Tetragonal GeGa2Te4 from first principles

This crystal was derived from GeBi2Te4 (I-4m2; itself made from GeSb2Te4 by substitution) by replacing Bi by Ga.

Method
We optimised the atoms and lattice with plane-wave PBE in GPAW, keeping the symmetry. For comparison we relaxed it with the machine-learned potential PET-MAD-S 1.6.

Computing times, on virtual CPUs of a shared server
Method | k-points | One run
PBE (GPAW) | 8×8×8 | 2.6 min on 2 CPUs
PET-MAD-S 1.6 | n/a | under 1 s on 1 CPU
One run is the wall time to compute the 7-atom cell from scratch, at fixed geometry with those k-points, plus any analysis of its bands, orbitals and charges, which differs between methods.

A machine-learned potential finds that this structure, once disturbed, distorts and gains at least 138 meV per atom. The density of states is a broadened average over interpolated bands, and can be 20% or more from the value at the Fermi level itself.

Structure
data_GeGa2Te4
_symmetry_space_group_name_H-M 'I-4m2'
_symmetry_Int_Tables_number 119
_cell_length_a 5.841
_cell_length_b 5.841
_cell_length_c 11.453
_cell_angle_alpha 90
_cell_angle_beta 90
_cell_angle_gamma 90
loop_
_atom_site_label
_atom_site_fract_x
_atom_site_fract_y
_atom_site_fract_z
Ge1 0 0 0
Te1 0.5 0 0.006
Te2 0 0 0.2527
Ga1 0 0 0.5
Ga2 0.5 0 0.25

Properties
Method | Formation energy (eV/atom) | Volume per atom (Å³) | Density of states at E_F (states/eV per atom) | Highest phonon at Γ (cm⁻¹)
PBE | −0.073 | 27.91 | 0.58 | n/a
PET-MAD-S 1.6 | −0.065 | 27.81 | n/a | 203

It has no band gap in PBE, and the states at the Fermi level are mainly Te p.

Stability
At 0 K, local-orbital LDA in the program CP2K finds it unstable, with imaginary vibration at the zone centre (down to 44i cm⁻¹).